Relaxed structures: CrSi2

Films of CrSi2 with (0001) faces were cut to different thicknesses. Each has the bulk's composition, and bare surfaces. The in-plane lattice was held at the bulk's, and all atoms relaxed.

CrSi2 (P6222), relaxed in optB86b-vdW (VASP):
{"group": "P6_222", "cell": {"a": 4.401, "c": 6.354}, "sites": [["Cr", "3d", 0, 0.5, "1/6"], ["Si", "6j", 0.1663, 0.3326, 0.5]]}

The (0001) surface of CrSi2 (P6222), 4.2 Å film, spin-polarized, relaxed in r2SCAN (VASP):
6
Lattice="4.3665 0 0 -2.1832 3.7815 0 0 0 15.1054" pbc="T T F"
Si 0.014 1.269 6.413
Si 2.169 2.513 6.413
Cr 2.183 0 6.588
Cr 1.092 1.891 8.518
Si 3.261 0.622 8.693
Si -1.077 3.159 8.693

The (0001) surface of CrSi2 (P6222), 4.2 Å film, spin-polarized, relaxed in PBEsol (GPAW):
6
Lattice="4.3756 0 0 -2.1878 3.7894 0 0 0 15.1054" pbc="T T F"
Si 0.012 1.27 6.419
Si 2.176 2.519 6.419
Cr 2.188 0 6.606
Cr 1.094 1.895 8.5
Si 3.27 0.625 8.686
Si -1.082 3.165 8.686

The (0001) surface of CrSi2 (P6222), 4.2 Å film, spin-polarized, relaxed in optB86b-vdW (VASP):
6
Lattice="4.4006 0 0 -2.2003 3.811 0 0 0 15.1054" pbc="T T F"
Si 0.013 1.278 6.407
Si 2.187 2.533 6.407
Cr 2.2 0 6.601
Cr 1.1 1.905 8.504
Si 3.287 0.627 8.698
Si -1.087 3.184 8.698

The (0001) surface of CrSi2 (P6222), 6.3 Å film, relaxed in r2SCAN (VASP):
9
Lattice="4.3665 0 0 -2.1832 3.7815 0 0 0 17.2109" pbc="T T F"
Si 0.025 1.285 6.459
Si 2.158 2.496 6.459
Cr 2.183 0 6.658
Si 3.308 0.611 8.605
Cr 1.092 1.891 8.605
Si -1.125 3.171 8.605
Cr -1.092 1.891 10.553
Si 1.101 0.664 10.752
Si 1.083 3.117 10.752

The (0001) surface of CrSi2 (P6222), 6.3 Å film, relaxed in PBEsol (GPAW):
9
Lattice="4.3756 0 0 -2.1878 3.7894 0 0 0 17.2109" pbc="T T F"
Si 0.024 1.291 6.44
Si 2.164 2.499 6.44
Cr 2.188 0 6.662
Si 3.314 0.613 8.605
Cr 1.094 1.895 8.605
Si -1.126 3.176 8.605
Cr -1.094 1.895 10.549
Si 1.106 0.666 10.771
Si 1.082 3.123 10.771

The (0001) surface of CrSi2 (P6222), 6.3 Å film, relaxed in optB86b-vdW (VASP):
9
Lattice="4.4006 0 0 -2.2003 3.811 0 0 0 17.2109" pbc="T T F"
Si 0.025 1.301 6.428
Si 2.176 2.51 6.428
Cr 2.2 0 6.654
Si 3.336 0.615 8.605
Cr 1.1 1.905 8.605
Si -1.135 3.196 8.605
Cr -1.1 1.905 10.557
Si 1.114 0.672 10.783
Si 1.086 3.139 10.783

The (0001) surface of CrSi2 (P6222), 8.4 Å film, relaxed in r2SCAN (VASP):
12
Lattice="4.3665 0 0 -2.1832 3.7815 0 0 0 19.3163" pbc="T T F"
Si 0.032 1.286 6.455
Si 2.151 2.496 6.455
Cr 2.183 0 6.659
Si 3.303 0.634 8.602
Cr 1.092 1.891 8.626
Si -1.119 3.147 8.602
Si 1.064 0.634 10.715
Cr -1.092 1.891 10.691
Si 1.119 3.147 10.715
Cr 2.183 0 12.657
Si -0.032 1.286 12.861
Si 2.216 2.496 12.861

The (0001) surface of CrSi2 (P6222), 8.4 Å film, relaxed in PBEsol (GPAW):
12
Lattice="4.3756 0 0 -2.1878 3.7894 0 0 0 19.3163" pbc="T T F"
Si 0.031 1.288 6.442
Si 2.156 2.501 6.442
Cr 2.188 0 6.668
Si 3.309 0.635 8.601
Cr 1.094 1.895 8.628
Si -1.121 3.154 8.601
Si 1.067 0.635 10.715
Cr -1.094 1.895 10.688
Si 1.121 3.154 10.715
Cr 2.188 0 12.648
Si -0.031 1.288 12.874
Si 2.219 2.501 12.874

The (0001) surface of CrSi2 (P6222), 8.4 Å film, relaxed in optB86b-vdW (VASP):
12
Lattice="4.4006 0 0 -2.2003 3.811 0 0 0 19.3163" pbc="T T F"
Si 0.033 1.297 6.425
Si 2.167 2.514 6.425
Cr 2.2 0 6.655
Si 3.33 0.639 8.596
Cr 1.1 1.905 8.623
Si -1.129 3.172 8.596
Si 1.071 0.639 10.72
Cr -1.1 1.905 10.693
Si 1.129 3.172 10.72
Cr 2.2 0 12.662
Si -0.033 1.297 12.891
Si 2.233 2.514 12.891

The (0001) surface of CrSi2 (P6222), 10.5 Å film, relaxed in r2SCAN (VASP):
15
Lattice="4.3665 0 0 -2.1832 3.7815 0 0 0 21.4218" pbc="T T F"
Si 0.034 1.286 6.456
Si 2.15 2.496 6.456
Cr 2.183 0 6.66
Si 3.306 0.64 8.601
Cr 1.092 1.891 8.628
Si -1.123 3.141 8.601
Si 1.088 0.628 10.711
Cr -1.092 1.891 10.711
Si 1.096 3.154 10.711
Cr 2.183 0 12.794
Si -0.024 1.238 12.821
Si 2.208 2.543 12.821
Cr 1.092 1.891 14.762
Si 3.236 0.614 14.966
Si -1.053 3.168 14.966

The (0001) surface of CrSi2 (P6222), 10.5 Å film, relaxed in PBEsol (GPAW):
15
Lattice="4.3756 0 0 -2.1878 3.7894 0 0 0 21.4218" pbc="T T F"
Si 0.034 1.289 6.441
Si 2.154 2.5 6.441
Cr 2.188 0 6.665
Si 3.312 0.64 8.596
Cr 1.094 1.895 8.636
Si -1.124 3.149 8.596
Si 1.09 0.629 10.711
Cr -1.094 1.895 10.711
Si 1.098 3.16 10.711
Cr 2.188 0 12.786
Si -0.022 1.241 12.825
Si 2.21 2.548 12.825
Cr 1.094 1.895 14.757
Si 3.242 0.615 14.981
Si -1.055 3.174 14.981

The (0001) surface of CrSi2 (P6222), 10.5 Å film, relaxed in optB86b-vdW (VASP):
15
Lattice="4.4006 0 0 -2.2003 3.811 0 0 0 21.4218" pbc="T T F"
Si 0.035 1.298 6.419
Si 2.165 2.513 6.419
Cr 2.2 0 6.648
Si 3.333 0.644 8.587
Cr 1.1 1.905 8.626
Si -1.133 3.167 8.587
Si 1.096 0.633 10.711
Cr -1.1 1.905 10.711
Si 1.105 3.178 10.711
Cr 2.2 0 12.796
Si -0.024 1.246 12.834
Si 2.224 2.565 12.834
Cr 1.1 1.905 14.774
Si 3.259 0.618 15.003
Si -1.058 3.193 15.003
